Relaxed structures: KTi2F7

One point defect at a time was put into KTi2F7: F vacancy (site 1 of 3); Ti interstitial. The perfect cell has 30 atoms. Its lattice was held, and the atoms relaxed.

A neutral F vacancy (site 1 of 3) in KTi2F7 (Cmmm), 30-atom cell, spin-polarized, relaxed in r2SCAN:
{"group": "C2/m", "cell": {"a": 10.223, "b": 10.232, "c": 7.546, "beta": 97.0}, "sites": [["F", "4g", 0, 0.3027, 0], ["F", "4i", 0.1762, 0.5, 0.1624], ["F", "8j", 0.0649, 0.3601, 0.3666], ["F", "8j", 0.0959, 0.1357, 0.3036], ["F", "8j", 0.1684, 0.2059, 0.6653], ["F", "8j", 0.2235, 0.1465, 0.048], ["K", "2a", 0, 0, 0], ["K", "4i", 0.1695, 0.5, 0.6632], ["Ti", "4h", 0, 0.2006, 0.5], ["Ti", "8j", 0.1665, 0.3053, 0.1669]]}

A neutral F vacancy (site 1 of 3) in KTi2F7 (Cmmm), 30-atom cell, spin-polarized, relaxed in PBEsol:
{"group": "C2/m", "cell": {"a": 10.119, "b": 10.35, "c": 7.48, "beta": 97.21}, "sites": [["F", "4g", 0, 0.3028, 0], ["F", "4i", 0.1751, 0.5, 0.1633], ["F", "8j", 0.0652, 0.3604, 0.3698], ["F", "8j", 0.0981, 0.1397, 0.3028], ["F", "8j", 0.1657, 0.2014, 0.6651], ["F", "8j", 0.2262, 0.1459, 0.0454], ["K", "2a", 0, 0, 0], ["K", "4i", 0.1705, 0.5, 0.668], ["Ti", "4h", 0, 0.2057, 0.5], ["Ti", "8j", 0.1679, 0.3076, 0.1657]]}

A neutral Ti interstitial in KTi2F7 (Cmmm), 30-atom cell, spin-polarized, relaxed in PBEsol:
31
Lattice="3.1804 -5.1748 3.9348 3.1804 5.1748 3.9348 -6.3609 0 3.9348" pbc="T T T"
F 1.19 -1.493 1.819
F 1.19 1.493 1.819
Ti -3.803 0 3.44
F 0.111 -2.908 3.935
K 0.202 0 3.941
F 0.111 2.908 3.935
F 3.02 -1.862 3.973
F 3.02 1.862 3.973
F -3.2 0 5.451
F 1.957 -3.709 5.926
Ti 0.029 -3.148 5.889
Ti 3.181 -2 5.918
Ti 3.181 2 5.918
Ti 0.029 3.148 5.889
F 1.957 3.709 5.926
Ti -3.201 -2.024 5.972
F -1.247 -1.542 5.967
F -1.247 1.542 5.967
Ti -3.201 2.024 5.972
F 1.216 -1.475 6.058
F 3.246 0 6.135
F 1.216 1.475 6.058
F -1.916 -3.806 6.452
F -1.916 3.806 6.452
K 5.572 0 7.85
F 0.128 -3.17 7.895
K 0.103 0 7.908
F 0.128 3.17 7.895
F 2.995 0 9.219
F -1.153 -1.492 9.709
F -1.153 1.492 9.709

A neutral Ti interstitial in KTi2F7 (Cmmm), 30-atom cell, spin-polarized, relaxed in r2SCAN (second run):
31
Lattice="3.2054 -5.1161 3.9815 3.2054 5.1161 3.9815 -6.4109 0 3.9815" pbc="T T T"
F 1.227 -1.441 1.619
F 1.227 1.441 1.619
Ti -4.017 0 3.65
K 0.352 0 3.913
F 0.244 -2.862 3.958
F 2.938 -1.743 3.999
F 2.938 1.743 3.999
F 0.244 2.862 3.958
F -3.223 0 5.586
F 2.017 -3.652 6.038
Ti 0.049 -3.039 5.958
Ti -3.211 -2.019 6.049
Ti 3.206 -1.988 5.963
F -1.285 -1.48 6.009
F -1.285 1.48 6.009
Ti -3.211 2.019 6.049
Ti 3.206 1.988 5.963
Ti 0.049 3.039 5.958
F 2.017 3.652 6.038
F 1.209 -1.404 6.127
F 1.209 1.404 6.127
F 3.296 0 6.239
F -1.962 -3.734 6.597
F -1.962 3.734 6.597
F 0.141 -3.158 8.001
K 0.092 0 8.011
K 5.468 0 7.965
F 0.141 3.158 8.001
F 3.028 0 9.481
F -1.155 -1.477 9.83
F -1.155 1.477 9.83
